Monoclinic YAl3P4 from first principles

This crystal was built from InAl3N4 (Cm; itself made from AlN by substitution) by replacing In by Y, then replacing N by P.

GPAW relaxed the cell in PBE, with GPAW's PBE PAW data sets, plane waves to 850 eV, Gaussian smearing of 0.02 eV. That geometry also served for the hybrid HSE06 (VASP) and SCAN (VASP). A copy was also relaxed with the machine-learned potential MACE-MPA-0.

Computing times, on virtual CPUs of a shared server
Method | k-points | One run
PBE (GPAW) | 8×5×8 | 2.9 min on 8 CPUs
SCAN (VASP) | 8×5×8 | not given
HSE06 (VASP) | 5×3×5 | not given
MACE-MPA-0 | n/a | under 1 s on 1 CPU
One run is the wall time to compute the 8-atom cell from scratch, at fixed geometry with those k-points, plus any analysis of its bands, orbitals and charges, which differs between methods.

The HSE06 k-mesh misses a band edge, which was reached by a step of 0.22 eV along the PBE bands. The formation energy's elemental references include orthorhombic P. In PBE, the conduction edge lies off the points of symmetry and was only roughly located, which at times puts the electron mass 10% or more off.

Band gap (eV): PBE gives 1.59, HSE06 gives 2.36, SCAN gives 1.92
Formation energy (eV/atom): PBE gives −0.656, MACE-MPA-0 gives −0.641
Volume per atom (Å³): PBE gives 23.33, MACE-MPA-0 gives 22.92
Harmonic-mean electron mass (m_e): PBE gives 0.606, SCAN gives 0.613
Harmonic-mean hole mass (m_e): PBE gives 1.09, SCAN gives 1.08

In PBE the gap is indirect; the valence edge is mainly P p; the conduction edge is mainly Y d and Al s.

At 0 K, MACE-MPA-0 finds a vibration that is very soft or unstable.

Monoclinic, Cm (No. 8), with a = 14.962 Å, b = 4.007 Å, c = 7.041 Å, β = 117.8°
P 2a (0.5623, 0, 0.222), 2a (0.3093, 0, 0.619), 2a (0.0459, 0, 0.718), 2a (0.8279, 0, 0.187)
Al 2a (0.7491, 0, 0.410), 2a (0.0063, 0, 0.342), 2a (0.4905, 0, 0.822)
Y 2a (0.2488, 0, 0.920)

Y has 4 P at 2.62 to 2.69 Å; Al has 4 P at 2.36 to 2.51 Å.